Relaxed structures: Pt2Cu

Films of Pt2Cu with (001) faces were cut to different thicknesses. Each has the bulk's composition, and bare surfaces. The in-plane lattice was held at the bulk's, and all atoms relaxed.

The (001) surface of Pt2Cu (Cmcm), 3.9 Å film, relaxed in r2SCAN:
6
Lattice="6.0851 0.0065 0 -1.1796 3.5942 0 0 0 14.933" pbc="T T F"
Cu 0.247 2.072 6.513
Pt 2.86 0.939 6.564
Pt 4.002 3.304 6.58
Pt 0.903 0.297 8.353
Cu 4.659 1.529 8.42
Pt 2.045 2.662 8.369

The (001) surface of Pt2Cu (Cmcm), 3.9 Å film, relaxed in PBEsol:
6
Lattice="6.0383 0 0 -1.1744 3.5782 0 0 0 14.933" pbc="T T F"
Cu 0.259 2.067 6.519
Pt 2.82 0.925 6.56
Pt 3.965 3.283 6.584
Pt 0.899 0.295 8.349
Cu 4.605 1.511 8.414
Pt 2.044 2.653 8.373

The (001) surface of Pt2Cu (Cmcm), 3.9 Å film, relaxed in r2SCAN+SOC:
6
Lattice="6.0793 -0.0015 0 -1.1833 3.6053 0 0 0 14.933" pbc="T T F"
Cu 0.257 2.081 6.526
Pt 2.845 0.934 6.558
Pt 3.99 3.306 6.582
Pt 0.906 0.297 8.351
Cu 4.639 1.522 8.407
Pt 2.051 2.67 8.375

The (001) surface of Pt2Cu (Cmcm), 5.8 Å film, relaxed in r2SCAN:
9
Lattice="6.0851 0.0065 0 -1.1796 3.5942 0 0 0 16.8661" pbc="T T F"
Pt 2.749 0.902 6.55
Cu 0.296 2.088 6.553
Pt 4.015 3.308 6.551
Pt 0.863 0.283 8.433
Cu 4.616 1.515 8.433
Pt 2.168 2.702 8.433
Pt 2.749 0.902 10.316
Cu 0.296 2.088 10.313
Pt 4.015 3.308 10.315

The (001) surface of Pt2Cu (Cmcm), 5.8 Å film, relaxed in PBEsol:
9
Lattice="6.0383 0 0 -1.1744 3.5782 0 0 0 16.8661" pbc="T T F"
Pt 2.731 0.896 6.551
Cu 0.294 2.078 6.561
Pt 3.975 3.286 6.56
Pt 0.863 0.283 8.433
Cu 4.577 1.502 8.433
Pt 2.143 2.685 8.433
Pt 2.731 0.896 10.315
Cu 0.294 2.078 10.305
Pt 3.975 3.286 10.306

The (001) surface of Pt2Cu (Cmcm), 5.8 Å film, relaxed in r2SCAN+SOC:
9
Lattice="6.0793 -0.0015 0 -1.1833 3.6053 0 0 0 16.8661" pbc="T T F"
Pt 4.004 3.311 6.55
Pt 2.762 0.907 6.552
Cu 0.288 2.092 6.567
Pt 0.867 0.285 8.433
Cu 4.607 1.512 8.433
Pt 2.143 2.7 8.433
Pt 2.762 0.907 10.314
Cu 0.288 2.092 10.3
Pt 4.004 3.311 10.316

The (001) surface of Pt2Cu (Cmcm), 7.7 Å film, relaxed in r2SCAN:
12
Lattice="6.0851 0.0065 0 -1.1796 3.5942 0 0 0 18.7991" pbc="T T F"
Pt 2.743 0.9 6.546
Cu 0.305 2.091 6.557
Pt 4.036 3.315 6.551
Pt 0.871 0.286 8.427
Cu 4.614 1.514 8.437
Pt 2.198 2.712 8.448
Pt 2.708 0.889 10.351
Cu 0.292 2.086 10.362
Pt 4.035 3.315 10.372
Pt 0.87 0.285 12.248
Cu 4.601 1.51 12.242
Pt 2.162 2.7 12.253

The (001) surface of Pt2Cu (Cmcm), 7.7 Å film, relaxed in PBEsol:
12
Lattice="6.0383 0 0 -1.1744 3.5782 0 0 0 18.7991" pbc="T T F"
Pt 2.723 0.894 6.552
Cu 0.297 2.079 6.567
Pt 3.99 3.292 6.564
Pt 0.868 0.285 8.43
Cu 4.574 1.501 8.443
Pt 2.169 2.694 8.446
Pt 2.695 0.884 10.353
Cu 0.29 2.077 10.356
Pt 3.996 3.293 10.369
Pt 0.874 0.287 12.235
Cu 4.567 1.499 12.232
Pt 2.141 2.685 12.247

The (001) surface of Pt2Cu (Cmcm), 7.7 Å film, relaxed in r2SCAN+SOC:
12
Lattice="6.0793 -0.0015 0 -1.1833 3.6053 0 0 0 18.7991" pbc="T T F"
Pt 2.747 0.901 6.551
Cu 0.302 2.096 6.566
Pt 4.022 3.317 6.556
Pt 0.873 0.287 8.426
Cu 4.606 1.512 8.439
Pt 2.185 2.714 8.444
Pt 2.711 0.89 10.355
Cu 0.29 2.092 10.36
Pt 4.023 3.317 10.373
Pt 0.874 0.287 12.244
Cu 4.594 1.508 12.233
Pt 2.15 2.702 12.248
